Computed properties of CaCo2Ga2 (I4/mmm)

This crystal was built from CaCo2Si2 (I4/mmm) by replacing Si by Ga.

Our DFT code relaxed the cell in r2SCAN, with our DFT code's soft PAW datasets, plane waves to 500 eV, Gaussian smearing of 0.1 eV. A copy was also relaxed with the hybrid HSE06 (our DFT code), PBEsol (our DFT code) and the hybrid HISS+SOC (our DFT code).

Computing times, on virtual CPUs of a shared AMD EPYC server
Method | k-points | One run
r2SCAN (our DFT code) | 10×10×10 | 39 s on 1 CPU
PBEsol (our DFT code) | 10×10×10 | 26 s on 1 CPU
LAK (VASP) | 10×10×10 | not given
MS0 (VASP) | 10×10×10 | not given
HSE06 (our DFT code) | 8×8×8 | 38 s on 4 CPUs
HISS+SOC (our DFT code) | 8×8×8 | 84 s on 16 CPUs
One run is the wall time to compute the 5-atom cell from scratch, at fixed geometry with those k-points, plus any analysis of its bands, orbitals and charges, which differs between methods.

The properties listed below are for a state with no moment on Co. HSE06 tends to make a metal's bands too wide and its moments too large, so a GGA is often nearer to measurement. HISS+SOC tends to make a metal's bands too wide and its moments too large, so a GGA is often nearer to measurement. HISS is a doubly range-separated hybrid on PBE, with exact exchange only at middle range. The density of states is a broadened average over interpolated bands, and can be 20% or more from the value at the Fermi level itself.

Formation energy (eV/atom): r2SCAN gives −0.187, HSE06 gives −0.028, PBEsol gives −0.269
Volume per atom (Å³): r2SCAN gives 16.39, HSE06 gives 16.57, PBEsol gives 16.08, HISS+SOC gives 16.40
Bulk modulus (GPa): r2SCAN gives 89, HSE06 gives 82, PBEsol gives 92
Density of states at E_F (states/eV per atom): r2SCAN gives 0.40, HSE06 gives 0.08, PBEsol gives 0.51, HISS+SOC gives 0.06
Shear modulus (GPa): r2SCAN gives 41, HSE06 gives 49, PBEsol gives 37
Debye temperature from elasticity (K): r2SCAN gives 342, HSE06 gives 370, PBEsol gives 324
Highest phonon at Γ (cm⁻¹): HSE06 gives 307, PBEsol gives 292

It has no band gap in r2SCAN, and the states at the Fermi level are mainly Co d and Ga p. It has none in HSE06 or HISS+SOC either.

At 0 K, PBEsol finds no imaginary vibration at the zone centre.

data_CaCo2Ga2
_symmetry_space_group_name_H-M 'I4/mmm'
_symmetry_Int_Tables_number 139
_cell_length_a 4.084
_cell_length_b 4.084
_cell_length_c 9.827
_cell_angle_alpha 90
_cell_angle_beta 90
_cell_angle_gamma 90
loop_
_atom_site_label
_atom_site_fract_x
_atom_site_fract_y
_atom_site_fract_z
Ga1 0 0 0.3624
Ca1 0 0 0
Co1 0 0.5 0.25